Computed properties of PbBe4S4Te (Imm2)

PbBe4S4Te was modelled from PbCd4S4Te (Imm2; itself made from Cd5S4Te by substitution) by replacing Cd by Be.

Method
The geometry is from r2SCAN (VASP, 450 eV cutoff) under symmetry constraints. Values from PBEsol (VASP) and the machine-learned potential PET-OMAD-S follow a separate relaxation.

Computing times, on virtual CPUs of a shared Intel Xeon server
Method | k-points | One run
r2SCAN (VASP) | 8×8×8 | 4.1 min on 8 CPUs
PBEsol (VASP) | 8×8×8 | 4.1 min on 1 CPU
PET-OMAD-S | n/a | under 1 s on 1 CPU
One run is the wall time to compute the 10-atom cell from scratch, at fixed geometry with those k-points, plus any analysis of its bands, orbitals and charges, which differs between methods.

The cell's proportions changed by 27% as it relaxed. The formation energy's elemental references include the S8 molecule. The density of states is a broadened average over interpolated bands, and can be 20% or more from the value at the Fermi level itself.

Structure
data_PbBe4S4Te
_symmetry_space_group_name_H-M 'Imm2'
_symmetry_Int_Tables_number 44
_cell_length_a 3.372
_cell_length_b 3.62
_cell_length_c 31.395
_cell_angle_alpha 90
_cell_angle_beta 90
_cell_angle_gamma 90
loop_
_atom_site_label
_atom_site_fract_x
_atom_site_fract_y
_atom_site_fract_z
S1 0 0.5 0.1078
S2 0.5 0 0.0318
S3 0.5 0 0.4552
S4 0 0.5 0.3784
Be1 0 0 0.8396
Be2 0 0 0.5692
Be3 0 0 0.9923
Be4 0 0 0.4157
Te1 0.5 0 0.2877
Pb1 0 0 0.1722

Stability
At 0 K, PET-OMAD-S finds almost no stiffness against one strain.

Properties
Property | Method and value
Formation energy (eV/atom) | r2SCAN gives −0.898, PBEsol gives −0.781, PET-OMAD-S gives −0.795
Volume per atom (Å³) | r2SCAN gives 19.16, PBEsol gives 18.60, PET-OMAD-S gives 18.45
Density of states at E_F (states/eV per atom) | r2SCAN gives 0.11, PBEsol gives 0.13

It has no band gap in r2SCAN, and the states at the Fermi level are mainly Te p and S p. The hybrid HSE06 in the program VASP has no result, as it failed a test of convergence.